Relaxed structures: Fe7CoPdNi5

Biaxial strain was applied to Fe7CoPdNi5 in the (001) plane. Positive strain is tensile. The atoms and the rest of the lattice relaxed, so that the only stress is the imposed one.

Fe7CoPdNi5 (P4mm), -0.5% biaxial strain in the (001) plane, spin-polarized, relaxed in PBEsol (VASP):
{"group": "P4mm", "cell": {"a": 2.502, "c": 24.795}, "sites": [["Co", "1b", 0.5, 0.5, 0.0785], ["Fe", "1a", 0, 0, 0.0093], ["Fe", "1a", 0, 0, 0.1475], ["Fe", "1a", 0, 0, 0.2879], ["Fe", "1a", 0, 0, 0.4282], ["Fe", "1a", 0, 0, 0.5687], ["Fe", "1a", 0, 0, 0.7091], ["Fe", "1a", 0, 0, 0.8493], ["Ni", "1b", 0.5, 0.5, 0.2176], ["Ni", "1b", 0.5, 0.5, 0.3579], ["Ni", "1b", 0.5, 0.5, 0.4985], ["Ni", "1b", 0.5, 0.5, 0.6388], ["Ni", "1b", 0.5, 0.5, 0.7796], ["Pd", "1b", 0.5, 0.5, 0.9292]]}

Fe7CoPdNi5 (P4mm), -1% biaxial strain in the (001) plane, spin-polarized, relaxed in PBEsol (VASP):
{"group": "P4mm", "cell": {"a": 2.489, "c": 24.936}, "sites": [["Co", "1b", 0.5, 0.5, 0.0784], ["Fe", "1a", 0, 0, 0.0091], ["Fe", "1a", 0, 0, 0.1476], ["Fe", "1a", 0, 0, 0.288], ["Fe", "1a", 0, 0, 0.4283], ["Fe", "1a", 0, 0, 0.5687], ["Fe", "1a", 0, 0, 0.7091], ["Fe", "1a", 0, 0, 0.8492], ["Ni", "1b", 0.5, 0.5, 0.2177], ["Ni", "1b", 0.5, 0.5, 0.358], ["Ni", "1b", 0.5, 0.5, 0.4985], ["Ni", "1b", 0.5, 0.5, 0.6388], ["Ni", "1b", 0.5, 0.5, 0.7795], ["Pd", "1b", 0.5, 0.5, 0.9291]]}

Fe7CoPdNi5 (P4mm), -1.5% biaxial strain in the (001) plane, spin-polarized, relaxed in PBEsol (VASP):
{"group": "P4mm", "cell": {"a": 2.477, "c": 25.075}, "sites": [["Co", "1b", 0.5, 0.5, 0.0783], ["Fe", "1a", 0, 0, 0.0089], ["Fe", "1a", 0, 0, 0.1477], ["Fe", "1a", 0, 0, 0.2881], ["Fe", "1a", 0, 0, 0.4283], ["Fe", "1a", 0, 0, 0.5687], ["Fe", "1a", 0, 0, 0.7091], ["Fe", "1a", 0, 0, 0.8492], ["Ni", "1b", 0.5, 0.5, 0.2178], ["Ni", "1b", 0.5, 0.5, 0.3581], ["Ni", "1b", 0.5, 0.5, 0.4986], ["Ni", "1b", 0.5, 0.5, 0.6388], ["Ni", "1b", 0.5, 0.5, 0.7794], ["Pd", "1b", 0.5, 0.5, 0.9289]]}

Fe7CoPdNi5 (P4mm), -1.5% biaxial strain in the (001) plane, other dimensions held, spin-polarized, relaxed in PBEsol (VASP):
{"group": "P4mm", "cell": {"a": 2.477, "c": 24.656}, "sites": [["Co", "1b", 0.5, 0.5, 0.0785], ["Fe", "1a", 0, 0, 0.0093], ["Fe", "1a", 0, 0, 0.1475], ["Fe", "1a", 0, 0, 0.2879], ["Fe", "1a", 0, 0, 0.4282], ["Fe", "1a", 0, 0, 0.5687], ["Fe", "1a", 0, 0, 0.7091], ["Fe", "1a", 0, 0, 0.8493], ["Ni", "1b", 0.5, 0.5, 0.2176], ["Ni", "1b", 0.5, 0.5, 0.358], ["Ni", "1b", 0.5, 0.5, 0.4985], ["Ni", "1b", 0.5, 0.5, 0.6388], ["Ni", "1b", 0.5, 0.5, 0.7795], ["Pd", "1b", 0.5, 0.5, 0.9292]]}
